Relaxed structures: Ga3Al2As4Sb

One point defect at a time was put into Ga3Al2As4Sb: Al vacancy (site 1 of 2); Ga vacancy (site 2 of 3); Ga vacancy (site 3 of 3). The perfect cell has 30 atoms. Its lattice was held, and the atoms relaxed.

A neutral Al vacancy (site 1 of 2) in Ga3Al2As4Sb (Cm), 30-atom cell, spin-polarized, relaxed in r2SCAN:
29
Lattice="-6.7615 -6.1221 0.0047 -6.7615 6.1221 0.0047 4.9235 0 -8.6957" pbc="T T T"
Ga 4.891 0 -8.684
As -1.221 -4.063 -7.449
As -1.306 0 -7.399
As -1.221 4.063 -7.449
Ga -5.564 -1.956 -7.061
Ga 1.149 0 -7.144
Ga -5.564 1.956 -7.061
Sb -4.891 -4.086 -5.634
Sb -4.891 4.086 -5.634
Sb -5.131 0 -5.256
Al -2.26 -4.068 -5.205
Al -2.26 4.068 -5.205
Al -2.408 0 -5.134
As -1.803 -2.042 -3.862
As -8.508 0 -3.94
As -1.803 2.042 -3.862
Al -6.16 -4.059 -3.292
Al -6.16 4.059 -3.292
As -5.554 -1.936 -2.24
As -5.554 1.936 -2.24
As -12.271 0 -2.094
Ga -3.152 -2.065 -1.764
Ga -9.789 0 -1.793
Ga -3.152 2.065 -1.764
As -9.204 -2.013 -0.471
As -2.474 0 -0.527
As -9.204 2.013 -0.471
Ga -6.748 -2.012 -0.084
Ga -6.748 2.012 -0.084

A neutral Al vacancy (site 1 of 2) in Ga3Al2As4Sb (Cm), 30-atom cell, spin-polarized, relaxed in PBEsol (doubtful):
29
Lattice="-6.7479 -6.1148 0.0053 -6.7479 6.1148 0.0053 4.9144 0 -8.6811" pbc="T T T"
Ga 4.89 0 -8.678
As -1.212 -4.055 -7.444
As -1.333 0 -7.384
As -1.212 4.055 -7.444
Ga 1.131 0 -7.138
Ga -5.542 -1.91 -7.029
Ga -5.542 1.91 -7.029
Sb -4.881 -4.079 -5.625
Sb -4.881 4.079 -5.625
Al -2.245 -4.102 -5.191
Al -2.245 4.102 -5.191
Sb -5.21 0 -5.114
Al -2.436 0 -5.111
As -1.819 -2.051 -3.857
As -8.3 0 -3.925
As -1.819 2.051 -3.857
Al -6.15 -4.042 -3.284
Al -6.15 4.042 -3.284
As -5.566 -1.868 -2.277
As -5.566 1.868 -2.277
As -12.226 0 -2.101
Ga -3.166 -2.07 -1.758
Ga -9.725 0 -1.832
Ga -3.166 2.07 -1.758
As -9.189 -2.004 -0.469
As -2.475 0 -0.534
As -9.189 2.004 -0.469
Ga -6.733 -2.01 -0.099
Ga -6.733 2.01 -0.099

A neutral Ga vacancy (site 2 of 3) in Ga3Al2As4Sb (Cm), 30-atom cell, relaxed in r2SCAN:
29
Lattice="-6.7615 -6.1221 0.0047 -6.7615 6.1221 0.0047 4.9235 0 -8.6957" pbc="T T T"
Ga 4.836 0.011 -8.691
Ga -1.926 2.03 -8.686
As -1.256 -4.067 -7.413
As -1.256 -0.014 -7.413
As -1.278 4.081 -7.431
Ga 1.19 0.004 -7.211
Ga -5.571 2.037 -7.206
Ga -5.601 -2.041 -7.134
Sb -4.927 4.081 -5.658
Sb -4.89 -4.075 -5.63
Sb -4.89 -0.006 -5.63
Al -2.305 4.081 -5.184
Al -2.263 -4.024 -5.138
Al -2.263 -0.058 -5.138
As -8.57 -0.003 -3.875
As -1.809 2.044 -3.88
As -1.877 -2.041 -3.741
Al -6.167 -4.02 -3.265
Al -6.167 -0.061 -3.265
Al -6.246 4.081 -3.324
As -12.308 -0.001 -2.098
As -5.546 2.042 -2.103
As -5.365 -2.041 -2.036
Ga -9.849 0.02 -1.745
Ga -3.088 2.021 -1.749
As -2.49 -0.053 -0.594
As -9.251 2.093 -0.589
As -9.226 -2.041 -0.495
Ga -6.776 -2.041 -0.041

A neutral Ga vacancy (site 2 of 3) in Ga3Al2As4Sb (Cm), 30-atom cell, relaxed in PBEsol:
29
Lattice="-6.7479 -6.1148 0.0053 -6.7479 6.1148 0.0053 4.9144 0 -8.6811" pbc="T T T"
As -1.261 -4.064 -7.4
As -1.261 -0.013 -7.4
As -1.276 4.077 -7.423
Ga 1.191 0.007 -7.231
Ga -5.557 2.032 -7.225
Ga -5.581 -2.038 -7.116
Sb -4.938 4.077 -5.653
Sb -4.869 -4.086 -5.621
Sb -4.869 0.009 -5.621
Al -2.31 4.077 -5.177
Al -2.241 -4.004 -5.107
Al -2.241 -0.072 -5.107
As -8.546 -0.007 -3.858
As -1.798 2.045 -3.864
As -1.947 -2.038 -3.634
Al -6.266 4.077 -3.322
Al -6.137 -4.006 -3.249
Al -6.137 -0.071 -3.249
As -12.282 -0.005 -2.09
As -5.534 2.043 -2.096
As -5.256 -2.038 -2.016
Ga -9.822 0.034 -1.724
Ga -3.074 2.005 -1.73
As -2.511 -0.135 -0.654
As -9.259 2.173 -0.649
As -9.198 -2.038 -0.499
Ga -6.746 -2.038 -0.057
Ga -0.113 0.008 0
Ga -6.861 2.03 0.005

A neutral Ga vacancy (site 3 of 3) in Ga3Al2As4Sb (Cm), 30-atom cell, relaxed in r2SCAN:
29
Lattice="-6.7615 -6.1221 0.0047 -6.7615 6.1221 0.0047 4.9235 0 -8.6957" pbc="T T T"
Ga -1.868 -6.056 -8.649
Ga -1.868 -2.107 -8.649
Ga -1.93 2.041 -8.65
As -1.056 -4.081 -7.433
As -1.269 -0.028 -7.405
As -1.269 4.11 -7.405
Ga -5.595 -1.887 -7.134
Ga 1.167 -0.154 -7.139
Sb -4.916 -4.081 -5.682
Sb -4.936 0.439 -5.71
Sb -4.936 3.643 -5.71
Al -2.278 -4.081 -5.297
Al -2.33 0.039 -5.164
Al -2.33 4.043 -5.164
As -1.842 -2.057 -3.914
As -8.603 0.017 -3.909
As -1.773 2.041 -3.828
Al -6.19 0.031 -3.353
Al -6.19 4.05 -3.353
Al -6.138 -4.081 -3.313
As -5.519 -2.017 -2.115
As -12.28 -0.024 -2.111
As -5.575 2.041 -2.066
Ga -3.056 -2.12 -1.734
Ga -9.818 0.079 -1.729
Ga -3.11 2.041 -1.722
As -9.223 -2.006 -0.514
As -2.461 -0.035 -0.518
As -9.296 2.041 -0.329

A neutral Ga vacancy (site 3 of 3) in Ga3Al2As4Sb (Cm), 30-atom cell, relaxed in PBEsol:
29
Lattice="-6.7479 -6.1148 0.0053 -6.7479 6.1148 0.0053 4.9144 0 -8.6811" pbc="T T T"
Ga -1.852 -6.039 -8.626
Ga -1.852 -2.114 -8.626
Ga -1.941 2.038 -8.632
As -0.959 -4.077 -7.415
As -1.268 -0.028 -7.393
As -1.268 4.104 -7.393
Ga -5.58 -1.894 -7.117
Ga 1.168 -0.144 -7.122
Sb -4.894 -4.077 -5.672
Sb -4.95 0.45 -5.747
Sb -4.95 3.627 -5.747
Al -2.251 -4.077 -5.303
Al -2.35 0.034 -5.156
Al -2.35 4.043 -5.156
As -1.846 -2.06 -3.899
As -8.594 0.021 -3.894
As -1.78 2.038 -3.825
Al -6.171 0.027 -3.371
Al -6.171 4.05 -3.371
Al -6.122 -4.077 -3.307
As -5.501 -2.011 -2.107
As -12.249 -0.027 -2.102
As -5.577 2.038 -2.068
Ga -3.044 -2.128 -1.712
Ga -9.792 0.089 -1.707
Ga -3.114 2.038 -1.722
As -9.197 -2.009 -0.509
As -2.449 -0.029 -0.515
As -9.315 2.038 -0.252
